Relaxed structures: SrCa2N2

In SrCa2N2, every Ca atom was replaced by Zn or Cd. Each began in the structure of SrCa2N2, and the atoms and the lattice relaxed within its symmetry.

SrCa2N2 (P-3m1), relaxed in r2SCAN+rVV10 (VASP):
{"group": "P-3m1", "cell": {"a": 3.98, "c": 6.701}, "sites": [["Ca", "2d", "1/3", "2/3", 0.3519], ["N", "2d", "1/3", "2/3", 0.7447], ["Sr", "1a", 0, 0, 0]]}

SrZn2N2 (P-3m1), relaxed in r2SCAN (our DFT code):
{"group": "P-3m1", "cell": {"a": 3.528, "c": 6.223}, "sites": [["N", "2d", "1/3", "2/3", 0.7232], ["Sr", "1a", 0, 0, 0], ["Zn", "2d", "1/3", "2/3", 0.3715]]}

SrZn2N2 (P-3m1), relaxed in r2SCAN+rVV10 (VASP):
{"group": "P-3m1", "cell": {"a": 3.522, "c": 6.22}, "sites": [["N", "2d", "1/3", "2/3", 0.7235], ["Sr", "1a", 0, 0, 0], ["Zn", "2d", "1/3", "2/3", 0.3711]]}

SrCd2N2 (P-3m1), relaxed in r2SCAN+rVV10 (VASP):
{"group": "P-3m1", "cell": {"a": 3.794, "c": 6.605}, "sites": [["Cd", "2d", "1/3", "2/3", 0.3579], ["N", "2d", "1/3", "2/3", 0.7562], ["Sr", "1a", 0, 0, 0]]}

SrCd2N2 (P-3m1), held on the lattice of SrCa2N2, relaxed in r2SCAN (our DFT code):
{"group": "P-3m1", "cell": {"a": 3.973, "c": 6.749}, "sites": [["Cd", "2d", "1/3", "2/3", 0.3604], ["N", "2d", "1/3", "2/3", 0.7473], ["Sr", "1a", 0, 0, 0]]}

SrCd2N2 (P-3m1), held on the lattice of SrCa2N2, relaxed in PBEsol (VASP):
{"group": "P-3m1", "cell": {"a": 3.943, "c": 6.743}, "sites": [["Cd", "2d", "1/3", "2/3", 0.3593], ["N", "2d", "1/3", "2/3", 0.7497], ["Sr", "1a", 0, 0, 0]]}

SrCd2N2 (P-3m1), held on the lattice of SrCa2N2, relaxed in r2SCAN+rVV10 (VASP):
{"group": "P-3m1", "cell": {"a": 3.98, "c": 6.701}, "sites": [["Cd", "2d", "1/3", "2/3", 0.3607], ["N", "2d", "1/3", "2/3", 0.7484], ["Sr", "1a", 0, 0, 0]]}
